Computed properties of Hg2AlBi5 (Cm)

This crystal was built from Hg2InBi5 (Cm) by replacing In by Al.

Method
We optimised the atoms and lattice with plane-wave PBEsol in VASP, keeping the symmetry. For comparison we relaxed it with r2SCAN (VASP).

Computing times, on virtual CPUs of a shared Intel Xeon server
Method | k-points | One run
PBEsol (VASP) | 7×7×8 | 2.6 min on 4 CPUs
r2SCAN (VASP) | 7×7×8 | 3.1 min on 8 CPUs
One run is the wall time to compute the 8-atom cell from scratch, at fixed geometry with those k-points, plus any analysis of its bands, orbitals and charges, which differs between methods.

An atom moved by 0.8 Å as the cell relaxed, so its bonds may not be those that it was built with. The density of states is a broadened average over interpolated bands, and can be 20% or more from the value at the Fermi level itself.

Structure
The crystal is monoclinic (Cm). Its primitive cell in extended XYZ format, in Å:
8
Lattice="4.982 -4.6262 -0.3073 4.982 4.6262 -0.3073 -4.862 0 5.1203" pbc="T T T"
Al 7.679 0 1.353
Hg -0.037 0 0.415
Hg 2.414 0 2.383
Bi -0.318 0 4.064
Bi 2.454 -2.404 4.662
Bi 2.454 2.404 4.662
Bi 5.205 -1.644 2.025
Bi 5.205 1.644 2.025

Properties
Property | Method and value
Formation energy (eV/atom) | PBEsol gives 0.076, r2SCAN gives 0.158
Volume per atom (Å³) | PBEsol gives 27.78, r2SCAN gives 30.45
Density of states at E_F (states/eV per atom) | PBEsol gives 0.42, r2SCAN gives 0.36

It has no band gap in PBEsol, and the states at the Fermi level are mainly Bi p. Local-orbital LDA in the program SIESTA has no result, as its relaxation didn't settle in 14 steps. The machine-learned potential PET-OMat-S has no result, as it relaxes the crystal to another structure.

Stability
In PBEsol it is unstable against its elements.